Crystal record: Au2In2Te3Se (P1)

This crystal was built from AuInTe2 (P1) by replacing 25% of the Te by Se in an ordered pattern.

The geometry is from r2SCAN (our DFT code, 500 eV cutoff). Single-point runs followed with the hybrid HSE06 (our DFT code) and LDA (GPAW). Values from PBEsol (our DFT code) follow a separate relaxation.

Computing times, on virtual CPUs of a shared AMD EPYC server
Method | k-points | One run
r2SCAN (our DFT code) | 6×4×4 | 2.3 min on 1 CPU
PBEsol (our DFT code) | 6×4×4 | 77 s on 1 CPU
LDA (GPAW) | 6×4×4 | not given
r2SCAN-L (VASP) | 6×4×4 | not given
HSE06 (our DFT code) | 3×2×2 | 63 s on 1 CPU
One run is the wall time to compute the 8-atom cell from scratch, at fixed geometry with those k-points, plus any analysis of its bands, orbitals and charges, which differs between methods.

Spin-orbit coupling is left out of the properties listed below, though the crystal holds Te.

The crystal is triclinic (P1). Its primitive cell in POSCAR format:
Au2In2Te3Se
1.0
-4.5304 -0.0323 -0.0415
-0.1019 7.3678 0.0523
0.0101 1.6934 -7.4646
In Se Te Au
2 1 3 2
Direct
0.6334 0.6385 0.3546
0.0002 0.1931 0.4775
0.1351 0.5002 0.2233
0.3418 0.9437 0.7316
0.633 0.0302 0.2429
0.6616 0.3986 0.694
0.0092 0.997 0.9936
0.0496 0.6497 0.7126

At 0 K, r2SCAN finds no imaginary vibration at the zone centre, though PBEsol finds a vibration that is very soft or unstable. Its r2SCAN energy of mixing from AuInTe2 and AuInSe2 in the P1 structure is +15 meV/atom.

Band gap (eV): r2SCAN gives 0.95, HSE06 gives 1.34, PBEsol gives 0.38, LDA gives 0.63
Formation energy (eV/atom): r2SCAN gives −0.297, PBEsol gives −0.159
Volume per atom (Å³): r2SCAN gives 31.20, PBEsol gives 28.60
Bulk modulus (GPa): PBEsol gives 26
Harmonic-mean electron mass (m_e): r2SCAN gives 0.403, PBEsol gives 0.440
Harmonic-mean hole mass (m_e): PBEsol gives 0.65
Shear modulus (GPa): PBEsol gives 13
Debye temperature from elasticity (K): PBEsol gives 137

In r2SCAN the gap is indirect.